Crystal record: Y2HfGa5 (I4mm)

Y2HfGa5 was modelled from Sc2HfGa5 (I4mm) by replacing Sc by Y.

Structure relaxed by PBEsol in a DFT program. Relaxed separately: the machine-learned potential PET-OMat-S.

Computing times, on virtual CPUs of a shared AMD EPYC server
Method | k-points | One run
PBEsol | 7×7×7 | 47 s on 1 CPU
r2SCAN | 7×7×7 | 50 s on 1 CPU
HSE06 | 6×6×6 | 78 s on 6 CPUs
PET-OMat-S | n/a | under 1 s on 1 CPU
One run is the wall time to compute the 8-atom cell from scratch, at fixed geometry with those k-points, plus any analysis of its bands, orbitals and charges, which differs between methods.

The resistivity is only the part that phonons cause in a perfect, ordered crystal, by the Boltzmann equation with harmonic phonons and no thermal expansion. In tests, half of 74 compounds measured 1.1 to 2 times r2SCAN's value, or 1.2 to 2.1 times PBEsol's, in part from their defects. A quarter measured more, carbides often several times as much, and a few about a third less than was computed. Spin-orbit coupling is left out, and can matter with Hf: in tests with Ta, W, Re, Ir and Pt, leaving it out put the resistivity 4 to 36% low. The mean over directions is the inverse of the mean conductivity, and is near a polycrystal's value.

data_Y2HfGa5
_symmetry_space_group_name_H-M 'I4mm'
_symmetry_Int_Tables_number 107
_cell_length_a 6.448
_cell_length_b 6.448
_cell_length_c 7.422
_cell_angle_alpha 90
_cell_angle_beta 90
_cell_angle_gamma 90
loop_
_atom_site_label
_atom_site_fract_x
_atom_site_fract_y
_atom_site_fract_z
Y1 0 0.5 0.004
Ga1 0 0 0.5169
Ga2 0.2054 0.2054 0.2431
Hf1 0 0 0.8842

Property | Method and value
Formation energy (eV/atom) | PBEsol gives −0.570, PET-OMat-S gives −0.516
Volume per atom (Å³) | PBEsol gives 19.29, PET-OMat-S gives 20.14
Resistivity from phonons at 300 K (mean over directions), in μΩ cm | PBEsol gives 47.0
Bulk modulus (GPa) | PBEsol gives 88, PET-OMat-S gives 77

It has no band gap in PBEsol, and the states at the Fermi level are mainly Y d, Ga p and Hf d. It has none in HSE06 either.

At 0 K, PBEsol finds no imaginary vibration in a supercell of 64 atoms.